Relaxed structures: HfNbCN

One point defect at a time was put into HfNbCN: C-on-N antisite; Hf vacancy. The perfect cell has 28 atoms. Its lattice was held, and the atoms relaxed.

A neutral C-on-N antisite in HfNbCN (R3m), 28-atom cell, relaxed in PBE (Quantum ESPRESSO):
{"group": "R3", "cell": {"a": 8.449, "c": 15.739}, "sites": [["C", "3a", 0, 0, 0.2487], ["C", "3a", 0, 0, 0.7521], ["C", "9b", 0.0483, 0.2393, 0.9153], ["C", "9b", 0.1434, 0.7151, 0.2482], ["Hf", "3a", 0, 0, 0.9973], ["Hf", "9b", 0.0491, 0.2379, 0.6665], ["Hf", "9b", 0.1426, 0.7142, 0.9979], ["N", "9b", 0.0467, 0.2362, 0.4168], ["N", "9b", 0.1438, 0.7129, 0.7503], ["Nb", "3a", 0, 0, 0.5036], ["Nb", "9b", 0.0477, 0.2386, 0.1697], ["Nb", "9b", 0.1484, 0.7167, 0.5013]]}

A neutral Hf vacancy in HfNbCN (R3m), 28-atom cell, relaxed in PBE (Quantum ESPRESSO):
{"group": "R3", "cell": {"a": 8.449, "c": 15.739}, "sites": [["C", "3a", 0, 0, 0.2494], ["C", "9b", 0.0492, 0.2429, 0.9129], ["C", "9b", 0.144, 0.7135, 0.248], ["Hf", "9b", 0.0539, 0.2476, 0.6674], ["Hf", "9b", 0.1409, 0.7185, 0.9968], ["N", "3a", 0, 0, 0.7507], ["N", "9b", 0.0465, 0.2366, 0.4175], ["N", "9b", 0.1356, 0.7159, 0.7536], ["Nb", "3a", 0, 0, 0.5029], ["Nb", "9b", 0.0575, 0.2295, 0.1635], ["Nb", "9b", 0.1568, 0.7158, 0.5065]]}
